Si3NbC2N2 (R3m)

Si3NbC2N2 was modelled from Ti3NbC2N2 (R3m; itself made from TiN by substitution) by replacing Ti by Si.

Method
r2SCAN: meta-GGA DFT (our DFT code), gave the structure
PBEsol: plane-wave DFT (our DFT code), relaxed for itself
RPA@r2SCAN: random-phase approximation (VASP), at the r2SCAN geometry
PET-OMat-S: machine-learned potential, relaxed for itself

Computing times, on virtual CPUs of a shared Intel Xeon server
Method | k-points | One run
r2SCAN (our DFT code) | 15×15×15 | 3.2 min on 2 CPUs
r2SCAN (VASP) | 15×15×15 | not given
PBEsol (our DFT code) | 15×15×15 | 2.1 min on 4 CPUs
r2SCAN+D3(BJ)+SOC (our DFT code) | 15×15×15 | 6.4 min on 2 CPUs
HSE06 (our DFT code) | 12×12×12 | 1.8 min on 12 CPUs
RPA@r2SCAN (VASP) | n/a | not given
PET-OMat-S | n/a | under 1 s on 1 CPU
One run is the wall time to compute the 8-atom cell from scratch, at fixed geometry with those k-points, plus any analysis of its bands, orbitals and charges, which differs between methods. The RPA's time for a cell covers about twenty starts of its program, on the primitive cell and several k-meshes, which count as one run.

A machine-learned potential finds that this structure, once disturbed, distorts and gains at least 340 meV per atom. The formation energy's elemental references include diamond-cubic C. The RPA's numerical error is about 5 meV per atom in a crystal with a clear gap and 15 in one without, or at times three times that, so it doesn't resolve smaller differences. The density of states is a broadened average over interpolated bands, and can be 20% or more from the value at the Fermi level itself.

Properties
Property | r2SCAN | PBEsol | RPA@r2SCAN | PET-OMat-S
Formation energy (eV/atom) | −0.105 | −0.190 | −0.078 | −0.058
Volume per atom (Å³) | 9.07 | 8.95 | n/a | 9.33
Density of states at E_F (states/eV per atom) | 0.21 | 0.25 | n/a | n/a

It has no band gap in r2SCAN, and the states at the Fermi level are mainly Nb d. It has none in HSE06 either.

Stability
At 0 K, PET-OMat-S finds it unstable, with imaginary vibration at the zone centre (down to 178i cm⁻¹).

Structure
The crystal is trigonal (R3m). Its primitive cell in fractional coordinates:
a, b, c = 2.866, 2.866, 10.334 Å; α, β, γ = 97.97°, 97.97°, 60°
C 0.6127 0.6127 0.838
C 0.8663 0.8663 0.599
N 0.1226 0.1226 0.3678
N 0.3896 0.3896 0.1689
Si 0.2504 0.2504 0.7513
Si 0.5054 0.5054 0.5162
Si 0.754 0.754 0.2621
Nb 0.9989 0.9989 0.9967